Computed properties of Pd3Pt3Si2 (Pmmm)

This crystal was built from Pd3Ni3Si2 (Pmmm; itself made from Ni3Fe by substitution) by replacing Ni by Pt.

Quantum ESPRESSO relaxed the cell in PBEsol, with GBRV 1.5 ultrasoft PBEsol pseudopotentials, cutoffs of 45 Ry for the orbitals and 360 Ry for the density, and Gaussian smearing of 0.1 eV. A copy was also relaxed with the machine-learned potential SevenNet-l3i5.

Computing times, on virtual CPUs of a shared server
Method | k-points | One run
PBEsol (Quantum ESPRESSO) | 10×10×5 | 2.4 min on 8 CPUs
rSCAN (VASP) | 10×10×5 | not given
SevenNet-l3i5 | n/a | under 1 s on 1 CPU
One run is the wall time to compute the 8-atom cell from scratch, at fixed geometry with those k-points, plus any analysis of its bands, orbitals and charges, which differs between methods.

A machine-learned potential finds that this structure, once disturbed, distorts and gains at least 165 meV per atom. The density of states is a broadened average over interpolated bands, and can be 20% or more from the value at the Fermi level itself.

{"space_group": "Pmmm (No. 47)", "abc_angstrom": [3.836, 3.883, 7.588], "angles": [90, 90, 90], "sites": [["Si", "2q", 0, 0, 0.2486], ["Pt", "1b", 0.5, 0, 0], ["Pt", "1g", 0, 0.5, 0.5], ["Pt", "1d", 0.5, 0, 0.5], ["Pd", "2t", 0.5, 0.5, 0.2491], ["Pd", "1e", 0, 0.5, 0]]}

At 0 K, SevenNet-l3i5 finds it unstable, with imaginary vibration at the zone centre (down to 118i cm⁻¹).

Formation energy (eV/atom): PBEsol gives −0.442, SevenNet-l3i5 gives −0.401
Volume per atom (Å³): PBEsol gives 14.13, SevenNet-l3i5 gives 14.76
Bulk modulus (GPa): SevenNet-l3i5 gives 201
Density of states at E_F (states/eV per atom): PBEsol gives 0.32

It has no band gap in PBEsol, and the states at the Fermi level are mainly Pd d and Pt d. Local-orbital BLYP in the program SIESTA disagrees on the formation energy, giving −0.268 eV/atom.